Computed properties of HfSc5Ru4Ni2 (I4/mmm)

This crystal was modelled from Sc3Ru2Ni (P4/mmm) by replacing 16.7% of the Sc by Hf in an ordered pattern.

How was it computed?
We optimised the atoms and lattice with plane-wave PBEsol, keeping the symmetry. For comparison we relaxed it with the hybrid HSE06, the machine-learned potential MACE-MPA-0 and r2SCAN.

Computing times, on virtual CPUs of a shared AMD EPYC server
Method | k-points | One run
PBEsol | 8×8×8 | 78 s on 1 CPU
r2SCAN | 8×8×8 | 80 s on 1 CPU
HSE06 | 8×8×8 | 3.8 min on 16 CPUs
MACE-MPA-0 | n/a | under 1 s on 1 CPU
One run is the wall time to compute the 12-atom cell from scratch, at fixed geometry with those k-points, plus any analysis of its bands, orbitals and charges, which differs between methods.

The properties listed below are for a state with no moment on Ni. HSE06 tends to make a metal's bands too wide and its moments too large, so a GGA is often nearer to measurement. The density of states is a broadened average over interpolated bands, and can be 20% or more from the value at the Fermi level itself.

Where are the atoms?
The crystal is tetragonal, I4/mmm (No. 139), with a = 4.498 Å, c = 18.704 Å. Its sites are Hf 2a (0, 0, 0); Sc 2b (0, 0, 1/2), 4e (0, 0, 0.1678), 4e (0, 0, 0.3337); Ni 4d (0, 1/2, 1/4); Ru 8g (0, 1/2, 0.0855).

What is known of its stability?
At 0 K, PBEsol finds no imaginary vibration at the zone centre. Its PBEsol energy of mixing from Sc3Ru2Ni and Hf3Ru2Ni in the P4/mmm structure is −37 meV/atom.

What does the calculation predict?
Property | PBEsol | HSE06 | MACE-MPA-0 | r2SCAN
Formation energy (eV/atom) | −0.601 | −0.775 | −0.625 | −0.659
Volume per atom (Å³) | 15.76 | 16.17 | 16.46 | 16.15
Bulk modulus (GPa) | 152 | n/a | 140 | 147
Density of states within 0.4 eV of E_F (states/eV per atom) | 0.43 | 0.31 | n/a | 0.40
Shear modulus (GPa) | 71 | n/a | 66 | 70
Debye temperature from elasticity (K) | 391 | n/a | 381 | 392

It has no band gap in PBEsol. It has none in HSE06 either.